Trigonal Nb2W3Si3C8 from first principles

The starting structure is that of SiC (P6_3mc), with 3/8 of the Si replaced by W and 1/4 of the Si replaced by Nb in one ordered arrangement.

Method
Structure relaxed by r2SCAN in our DFT code. Relaxed separately: PBEsol (our DFT code), the machine-learned potential SevenNet-l3i5 and the hybrid HSE06 (our DFT code).

Computing times, on virtual CPUs of a shared AMD EPYC server
Method | k-points | One run
r2SCAN (our DFT code) | 11×11×1 | 44 s on 1 CPU
r2SCAN (VASP) | 11×11×1 | not given
PBEsol (our DFT code) | 11×11×1 | 25 s on 1 CPU
r2SCAN+SOC (our DFT code) | 11×11×1 | 68 s on 2 CPUs
rMGGAC (VASP) | 11×11×1 | not given
HSE06 (our DFT code) | 10×10×1 | 61 s on 4 CPUs
HSEsol (our DFT code) | 10×10×1 | 60 s on 4 CPUs
SevenNet-l3i5 | n/a | under 1 s on 1 CPU
One run is the wall time to compute the 16-atom cell from scratch, at fixed geometry with those k-points, plus any analysis of its bands, orbitals and charges, which differs between methods.

The formation energy's elemental references include diamond-cubic C. HSE06 tends to make a metal's bands too wide and its moments too large, so a GGA is often nearer to measurement. The density of states is a broadened average over interpolated bands, and can be 20% or more from the value at the Fermi level itself.

Structure
The crystal is trigonal (P3m1). Its primitive cell in POSCAR format:
Nb2W3Si3C8
1.0
3.1765 0 0
-1.5882 2.7509 0
0 0 22.4099
C Si Nb W
8 3 2 3
Direct
0.6667 0.3333 0.3781
0.3333 0.6667 0.1153
0 0 0.2533
0 0 0.0041
0.6667 0.3333 0.8702
0.3333 0.6667 0.6219
0 0 0.7587
0 0 0.5118
0 0 0.0916
0 0 0.8444
0 0 0.596
0.3333 0.6667 0.2134
0.3333 0.6667 0.7179
0.6667 0.3333 0.4672
0 0 0.3432
0.6667 0.3333 0.9647

Properties
Method | Formation energy (eV/atom) | Bulk modulus (GPa) | Density of states within 0.4 eV of E_F (states/eV per atom) | Shear modulus (GPa)
r2SCAN | 0.196 | n/a | 0.43 | n/a
PBEsol | 0.274 | 219 | 0.47 | n/a
SevenNet-l3i5 | 0.205 | n/a | n/a | n/a
HSE06 | 0.300 | 228 | 0.32 | 66

Stability
At 0 K, PBEsol finds no imaginary vibration at the zone centre, though SevenNet-l3i5 finds a vibration that is very soft or unstable. In r2SCAN it is unstable against its elements.